Relaxed structures: Ti3Fe5

The amount of Co in Ti3Fe5 was varied, by putting it in place of one Ti atom in cells of 32 and 16 atoms. In each cell the atoms and the lattice relaxed.

Co substituting for Ti in Ti3Fe5 (Im-3m), 8.33% Co, spin-polarized, relaxed in PBEsol (Quantum ESPRESSO):
{"group": "I4/mmm", "cell": {"a": 8.109, "c": 11.604}, "sites": [["Co", "2a", 0, 0, 0], ["Fe", "4c", 0, 0.5, 0], ["Fe", "4e", 0, 0, 0.2508], ["Fe", "16n", 0, 0.2458, 0.1253], ["Fe", "16n", 0, 0.2514, 0.376], ["Ti", "2b", 0, 0, 0.5], ["Ti", "4d", 0, 0.5, 0.25], ["Ti", "8f", 0.25, 0.25, 0.25], ["Ti", "8h", 0.2454, 0.2454, 0]]}

Co substituting for Ti in Ti3Fe5 (Im-3m), 16.7% Co, spin-polarized, relaxed in PBEsol (Quantum ESPRESSO):
{"group": "P4/mmm", "cell": {"a": 5.691, "c": 5.882}, "sites": [["Co", "1a", 0, 0, 0], ["Fe", "1b", 0, 0, 0.5], ["Fe", "1c", 0.5, 0.5, 0], ["Fe", "8r", 0.247, 0.247, 0.2478], ["Ti", "1d", 0.5, 0.5, 0.5], ["Ti", "2e", 0, 0.5, 0.5], ["Ti", "2f", 0, 0.5, 0]]}
